Relaxed structures: In2GaAlAs4

In In2GaAlAs4, one In atom in 8 (site 1 of 2) was replaced by Mg, Ge or Cd. All runs used one cell of 32 atoms, in which the atoms and the lattice relaxed.

In2GaAlAs4 (P3m1), relaxed in r2SCAN (our DFT code):
{"group": "P3m1", "cell": {"a": 4.152, "c": 13.719}, "sites": [["Al", "1a", 0, 0, 0.2434], ["As", "1a", 0, 0, 0.4224], ["As", "1a", 0, 0, 0.9508], ["As", "1c", "2/3", "1/3", 0.1881], ["As", "1c", "2/3", "1/3", 0.6861], ["Ga", "1c", "2/3", "1/3", 0.0078], ["In", "1a", 0, 0, 0.7578], ["In", "1c", "2/3", "1/3", 0.4945]]}

In2GaAlAs4 (P3m1), relaxed in BEEF-vdW (VASP):
{"group": "P3m1", "cell": {"a": 4.225, "c": 13.984}, "sites": [["Al", "1a", 0, 0, 0.2436], ["As", "1a", 0, 0, 0.4218], ["As", "1a", 0, 0, 0.9508], ["As", "1b", "1/3", "2/3", 0.189], ["As", "1b", "1/3", "2/3", 0.6857], ["Ga", "1b", "1/3", "2/3", 0.0082], ["In", "1a", 0, 0, 0.7579], ["In", "1b", "1/3", "2/3", 0.494]]}

In2GaAlAs4 (P3m1), relaxed in HSE06 (our DFT code):
{"group": "P3m1", "cell": {"a": 4.156, "c": 13.72}, "sites": [["Al", "1a", 0, 0, 0.7564], ["As", "1a", 0, 0, 0.0495], ["As", "1a", 0, 0, 0.5771], ["As", "1c", "2/3", "1/3", 0.3138], ["As", "1c", "2/3", "1/3", 0.8117], ["Ga", "1c", "2/3", "1/3", 0.9925], ["In", "1a", 0, 0, 0.2425], ["In", "1c", "2/3", "1/3", 0.5056]]}

Mg substituting for In (site 1 of 2) in In2GaAlAs4 (P3m1), 1 in 8, relaxed in r2SCAN (our DFT code):
{"group": "P3m1", "cell": {"a": 8.254, "c": 13.778}, "sites": [["Al", "1a", 0, 0, 0.2429], ["Al", "3d", 0.0006, 0.5003, 0.2429], ["As", "1a", 0, 0, 0.4214], ["As", "1a", 0, 0, 0.9506], ["As", "1b", "1/3", "2/3", 0.1857], ["As", "1b", "1/3", "2/3", 0.6875], ["As", "3d", 0.0009, 0.5004, 0.4215], ["As", "3d", 0.3232, 0.1616, 0.6852], ["As", "3d", 0.3341, 0.167, 0.1881], ["As", "3d", 0.5008, 0.0016, 0.9497], ["Ga", "1b", "1/3", "2/3", 0.0052], ["Ga", "3d", 0.3299, 0.1649, 0.0084], ["In", "1b", "1/3", "2/3", 0.4977], ["In", "3d", 0.3345, 0.1673, 0.4969], ["In", "3d", 0.5035, 0.007, 0.757], ["Mg", "1a", 0, 0, 0.7641]]}

Mg substituting for In (site 1 of 2) in In2GaAlAs4 (P3m1), 1 in 8, relaxed in PBEsol (our DFT code):
{"group": "P3m1", "cell": {"a": 8.232, "c": 13.741}, "sites": [["Al", "1a", 0, 0, 0.2424], ["Al", "3d", 0.001, 0.5005, 0.2428], ["As", "1a", 0, 0, 0.4214], ["As", "1a", 0, 0, 0.952], ["As", "1b", "1/3", "2/3", 0.185], ["As", "1b", "1/3", "2/3", 0.6886], ["As", "3d", 0.0016, 0.5008, 0.4218], ["As", "3d", 0.3218, 0.1609, 0.6849], ["As", "3d", 0.3344, 0.1672, 0.1882], ["As", "3d", 0.501, 0.002, 0.9493], ["Ga", "1b", "1/3", "2/3", 0.0042], ["Ga", "3d", 0.3307, 0.1654, 0.0084], ["In", "1b", "1/3", "2/3", 0.499], ["In", "3d", 0.3347, 0.1673, 0.4966], ["In", "3d", 0.5041, 0.0082, 0.7566], ["Mg", "1a", 0, 0, 0.7659]]}

Mg substituting for In (site 1 of 2) in In2GaAlAs4 (P3m1), 1 in 8, relaxed in BEEF-vdW (VASP):
{"group": "P3m1", "cell": {"a": 8.389, "c": 14.01}, "sites": [["Al", "1a", 0, 0, 0.2434], ["Al", "3d", 0.0005, 0.5003, 0.2432], ["As", "1a", 0, 0, 0.421], ["As", "1a", 0, 0, 0.9497], ["As", "1b", "1/3", "2/3", 0.1868], ["As", "1b", "1/3", "2/3", 0.6872], ["As", "3d", 0.0007, 0.5003, 0.421], ["As", "3d", 0.3212, 0.1606, 0.6852], ["As", "3d", 0.3339, 0.167, 0.1889], ["As", "3d", 0.5008, 0.0016, 0.9495], ["Ga", "1b", "1/3", "2/3", 0.0057], ["Ga", "3d", 0.3297, 0.1648, 0.0088], ["In", "1b", "1/3", "2/3", 0.4971], ["In", "3d", 0.3344, 0.1672, 0.4966], ["In", "3d", 0.5038, 0.0077, 0.7564], ["Mg", "1a", 0, 0, 0.7643]]}

Mg substituting for In (site 1 of 2) in In2GaAlAs4 (P3m1), 1 in 8, relaxed in HSE06 (our DFT code):
{"group": "P3m1", "cell": {"a": 8.262, "c": 13.788}, "sites": [["Al", "1a", 0, 0, 0.2428], ["Al", "3d", 0.0006, 0.5003, 0.243], ["As", "1a", 0, 0, 0.4217], ["As", "1a", 0, 0, 0.9512], ["As", "1b", "1/3", "2/3", 0.1859], ["As", "1b", "1/3", "2/3", 0.6874], ["As", "3d", 0.0009, 0.5005, 0.4219], ["As", "3d", 0.3234, 0.1617, 0.6849], ["As", "3d", 0.3342, 0.1671, 0.1883], ["As", "3d", 0.5008, 0.0017, 0.9495], ["Ga", "1b", "1/3", "2/3", 0.0049], ["Ga", "3d", 0.3302, 0.1651, 0.0083], ["In", "1b", "1/3", "2/3", 0.4975], ["In", "3d", 0.3344, 0.1672, 0.4965], ["In", "3d", 0.5035, 0.007, 0.7569], ["Mg", "1a", 0, 0, 0.7647]]}

Ge substituting for In (site 1 of 2) in In2GaAlAs4 (P3m1), 1 in 8, relaxed in r2SCAN (our DFT code):
{"group": "P3m1", "cell": {"a": 8.298, "c": 13.658}, "sites": [["Al", "1a", 0, 0, 0.242], ["Al", "3d", 0.5003, 0.0007, 0.2425], ["As", "1a", 0, 0, 0.4218], ["As", "1a", 0, 0, 0.9458], ["As", "1b", "1/3", "2/3", 0.1893], ["As", "1b", "1/3", "2/3", 0.6844], ["As", "3d", 0.0009, 0.5004, 0.952], ["As", "3d", 0.3231, 0.1615, 0.6899], ["As", "3d", 0.3326, 0.1663, 0.187], ["As", "3d", 0.5008, 0.0016, 0.4226], ["Ga", "1b", "1/3", "2/3", 0.0085], ["Ga", "3d", 0.3334, 0.1667, 0.0054], ["Ge", "1a", 0, 0, 0.7569], ["In", "1b", "1/3", "2/3", 0.492], ["In", "3d", 0.0027, 0.5013, 0.7595], ["In", "3d", 0.3319, 0.1659, 0.4955]]}

Ge substituting for In (site 1 of 2) in In2GaAlAs4 (P3m1), 1 in 8, relaxed in PBEsol (our DFT code):
{"group": "P3m1", "cell": {"a": 8.283, "c": 13.597}, "sites": [["Al", "1a", 0, 0, 0.2413], ["Al", "3d", 0.5005, 0.0011, 0.2421], ["As", "1a", 0, 0, 0.4218], ["As", "1a", 0, 0, 0.9455], ["As", "1b", "1/3", "2/3", 0.1899], ["As", "1b", "1/3", "2/3", 0.6837], ["As", "3d", 0.0013, 0.5006, 0.9523], ["As", "3d", 0.323, 0.1615, 0.6906], ["As", "3d", 0.3325, 0.1662, 0.1867], ["As", "3d", 0.5013, 0.0025, 0.423], ["Ga", "1b", "1/3", "2/3", 0.0088], ["Ga", "3d", 0.3336, 0.1668, 0.0047], ["Ge", "1a", 0, 0, 0.7573], ["In", "1b", "1/3", "2/3", 0.4909], ["In", "3d", 0.0035, 0.5017, 0.7596], ["In", "3d", 0.3313, 0.1656, 0.496]]}

Ge substituting for In (site 1 of 2) in In2GaAlAs4 (P3m1), 1 in 8, relaxed in BEEF-vdW (VASP):
{"group": "P3m1", "cell": {"a": 8.438, "c": 13.923}, "sites": [["Al", "1a", 0, 0, 0.2421], ["Al", "3d", 0.5002, 0.0004, 0.2429], ["As", "1a", 0, 0, 0.4208], ["As", "1a", 0, 0, 0.9466], ["As", "1b", "1/3", "2/3", 0.1899], ["As", "1b", "1/3", "2/3", 0.6841], ["As", "3d", 0.0007, 0.5004, 0.9521], ["As", "3d", 0.3233, 0.1616, 0.689], ["As", "3d", 0.3328, 0.1664, 0.1882], ["As", "3d", 0.5006, 0.0013, 0.4219], ["Ga", "1b", "1/3", "2/3", 0.0088], ["Ga", "3d", 0.3335, 0.1668, 0.0064], ["Ge", "1a", 0, 0, 0.7569], ["In", "1b", "1/3", "2/3", 0.4917], ["In", "3d", 0.0027, 0.5013, 0.7593], ["In", "3d", 0.3318, 0.1659, 0.4946]]}

Ge substituting for In (site 1 of 2) in In2GaAlAs4 (P3m1), 1 in 8, relaxed in HSE06 (our DFT code):
{"group": "P3m1", "cell": {"a": 8.303, "c": 13.676}, "sites": [["Al", "1a", 0, 0, 0.2429], ["Al", "3d", 0.5003, 0.0005, 0.2429], ["As", "1a", 0, 0, 0.423], ["As", "1a", 0, 0, 0.9454], ["As", "1b", "1/3", "2/3", 0.189], ["As", "1b", "1/3", "2/3", 0.6848], ["As", "3d", 0.0006, 0.5003, 0.9512], ["As", "3d", 0.3245, 0.1623, 0.6896], ["As", "3d", 0.3326, 0.1663, 0.1873], ["As", "3d", 0.5007, 0.0013, 0.4231], ["Ga", "1b", "1/3", "2/3", 0.008], ["Ga", "3d", 0.333, 0.1665, 0.0057], ["Ge", "1a", 0, 0, 0.756], ["In", "1b", "1/3", "2/3", 0.4924], ["In", "3d", 0.0019, 0.5009, 0.7587], ["In", "3d", 0.3329, 0.1664, 0.4957]]}

Cd substituting for In (site 1 of 2) in In2GaAlAs4 (P3m1), 1 in 8, relaxed in r2SCAN (our DFT code):
{"group": "P3m1", "cell": {"a": 8.264, "c": 13.793}, "sites": [["Al", "1a", 0, 0, 0.243], ["Al", "3d", 0.0007, 0.5004, 0.243], ["As", "1a", 0, 0, 0.4215], ["As", "1a", 0, 0, 0.9531], ["As", "1b", "1/3", "2/3", 0.1859], ["As", "1b", "1/3", "2/3", 0.687], ["As", "3d", 0.0013, 0.5006, 0.4212], ["As", "3d", 0.3283, 0.1641, 0.6841], ["As", "3d", 0.3343, 0.1671, 0.1883], ["As", "3d", 0.5006, 0.0013, 0.95], ["Cd", "1a", 0, 0, 0.7657], ["Ga", "1b", "1/3", "2/3", 0.0058], ["Ga", "3d", 0.3313, 0.1657, 0.0089], ["In", "1b", "1/3", "2/3", 0.4967], ["In", "3d", 0.3347, 0.1674, 0.4953], ["In", "3d", 0.5023, 0.0046, 0.7576]]}

Cd substituting for In (site 1 of 2) in In2GaAlAs4 (P3m1), 1 in 8, relaxed in PBEsol (our DFT code):
{"group": "P3m1", "cell": {"a": 8.243, "c": 13.741}, "sites": [["Al", "1a", 0, 0, 0.2426], ["Al", "3d", 0.001, 0.5005, 0.2429], ["As", "1a", 0, 0, 0.4216], ["As", "1a", 0, 0, 0.9529], ["As", "1b", "1/3", "2/3", 0.1854], ["As", "1b", "1/3", "2/3", 0.6878], ["As", "3d", 0.0015, 0.5008, 0.4217], ["As", "3d", 0.3262, 0.1631, 0.6845], ["As", "3d", 0.3344, 0.1672, 0.1882], ["As", "3d", 0.5007, 0.0015, 0.9497], ["Cd", "1a", 0, 0, 0.7661], ["Ga", "1b", "1/3", "2/3", 0.005], ["Ga", "3d", 0.3316, 0.1658, 0.0085], ["In", "1b", "1/3", "2/3", 0.4976], ["In", "3d", 0.3347, 0.1673, 0.4956], ["In", "3d", 0.5028, 0.0056, 0.7573]]}

Cd substituting for In (site 1 of 2) in In2GaAlAs4 (P3m1), 1 in 8, relaxed in BEEF-vdW (VASP):
{"group": "P3m1", "cell": {"a": 8.415, "c": 14.065}, "sites": [["Al", "1a", 0, 0, 0.2433], ["Al", "3d", 0.0008, 0.5004, 0.2432], ["As", "1a", 0, 0, 0.4209], ["As", "1a", 0, 0, 0.9536], ["As", "1b", "1/3", "2/3", 0.1868], ["As", "1b", "1/3", "2/3", 0.6867], ["As", "3d", 0.0015, 0.5007, 0.4205], ["As", "3d", 0.3283, 0.1641, 0.6834], ["As", "3d", 0.3343, 0.1671, 0.1892], ["As", "3d", 0.5006, 0.0012, 0.95], ["Cd", "1a", 0, 0, 0.7664], ["Ga", "1b", "1/3", "2/3", 0.0063], ["Ga", "3d", 0.3315, 0.1658, 0.0093], ["In", "1b", "1/3", "2/3", 0.4963], ["In", "3d", 0.335, 0.1675, 0.4945], ["In", "3d", 0.5023, 0.0047, 0.7577]]}

Cd substituting for In (site 1 of 2) in In2GaAlAs4 (P3m1), 1 in 8, relaxed in HSE06 (our DFT code):
{"group": "P3m1", "cell": {"a": 8.273, "c": 13.802}, "sites": [["Al", "1a", 0, 0, 0.243], ["Al", "3d", 0.0007, 0.5004, 0.2431], ["As", "1a", 0, 0, 0.4219], ["As", "1a", 0, 0, 0.953], ["As", "1b", "1/3", "2/3", 0.1861], ["As", "1b", "1/3", "2/3", 0.6869], ["As", "3d", 0.0013, 0.5006, 0.4217], ["As", "3d", 0.3289, 0.1644, 0.6839], ["As", "3d", 0.3342, 0.1671, 0.1886], ["As", "3d", 0.5007, 0.0013, 0.9499], ["Cd", "1a", 0, 0, 0.7652], ["Ga", "1b", "1/3", "2/3", 0.0056], ["Ga", "3d", 0.3312, 0.1656, 0.0087], ["In", "1b", "1/3", "2/3", 0.4965], ["In", "3d", 0.3347, 0.1673, 0.495], ["In", "3d", 0.5023, 0.0045, 0.7577]]}
